SiPBr (F-43m)

This crystal was derived from SnPBr (F-43m; itself made from SnS2 by substitution) by replacing Sn by Si.

Method
PBE: plane-wave DFT (GPAW), gave the structure
PET-OMAD-S: machine-learned potential, relaxed for itself

Computing times, on virtual CPUs of a shared server
Method | k-points | One run
PBE (GPAW) | 5×5×5 | 3.5 min on 2 CPUs
PET-OMAD-S | n/a | under 1 s on 1 CPU
One run is the wall time to compute the 12-atom cell from scratch, at fixed geometry with those k-points, plus any analysis of its bands, orbitals and charges, which differs between methods.

A machine-learned potential finds that this structure, once disturbed, distorts and gains at least 223 meV per atom. The formation energy's elemental references include the Br2 molecule and orthorhombic P.

Properties
Method | Band gap (eV) | Formation energy (eV/atom) | Volume per atom (Å³)
PBE | 0.07 | −0.102 | 22.72
PET-OMAD-S | n/a | −0.168 | 21.00

Stability
At 0 K, PET-OMAD-S finds it unstable against strain.

Structure
Cubic, F-43m (No. 216), with a = 10.294 Å
P 16e (0.1282, 0.1282, 0.8718)
Br 16e (0.1200, 0.1200, 0.3800)
Si 16e (0.1491, 0.1491, 0.6491)

Si has 3 Br at 2.80 and 3 P at 2.31 Å.